Crystal record: Mg5Ta4 (I4/mmm)

This crystal was modelled from Mg5Zr4 (I4/mmm) by replacing Zr by Ta.

Method
The geometry is from r2SCAN (our DFT code, 500 eV cutoff) under symmetry constraints. Values from the hybrid HSEsol (our DFT code), PBEsol (our DFT code) and the machine-learned potential PET-OMAD-S follow a separate relaxation.

Computing times, on virtual CPUs of a shared AMD EPYC server
Method | k-points | One run
r2SCAN (our DFT code) | 8×8×8 | 70 s on 1 CPU
PBEsol (our DFT code) | 8×8×8 | 51 s on 1 CPU
r2SCAN+rVV10 (VASP) | 8×8×8 | not given
HSEsol (our DFT code) | 8×8×8 | 64 s on 12 CPUs
PET-OMAD-S | n/a | under 1 s on 1 CPU
One run is the wall time to compute the 9-atom cell from scratch, at fixed geometry with those k-points, plus any analysis of its bands, orbitals and charges, which differs between methods.

HSEsol tends to make a metal's bands too wide and its moments too large, so a GGA is often nearer to measurement. HSEsol is HSE06's screened hybrid on PBEsol in place of PBE. The density of states is a broadened average over interpolated bands, and can be 20% or more from the value at the Fermi level itself.

Structure
The crystal is tetragonal (I4/mmm). Its primitive cell in POSCAR format:
Mg5Ta4
1.0
-6.3791 -3.6652 0
7.3496 0.3312 0
-0.4852 1.667 7.1493
Mg Ta
5 4
Direct
0 0 0
0.3302 0.3302 0.6604
0.6698 0.6698 0.3396
0.3302 0.6698 0
0.6698 0.3302 0
0 0.3503 0.3503
0 0.6497 0.6497
0.3503 0 0.3503
0.6497 0 0.6497

Properties
Property | r2SCAN | HSEsol | PBEsol | PET-OMAD-S
Formation energy (eV/atom) | 0.175 | n/a | 0.192 | 0.228
Volume per atom (Å³) | 19.72 | 19.38 | 19.41 | 19.52
Bulk modulus (GPa) | 83 | n/a | 82 | 71
Density of states within 0.4 eV of E_F (states/eV per atom) | 0.53 | 0.42 | 0.58 | n/a
Shear modulus (GPa) | 54 | n/a | 51 | 39
Debye temperature from elasticity (K) | 318 | n/a | 309 | 273

It has no band gap in r2SCAN, and the states at the Fermi level are mainly Ta d. It has none in HSEsol either.

Stability
At 0 K, PBEsol finds no imaginary vibration at the zone centre. In r2SCAN it is unstable against its elements.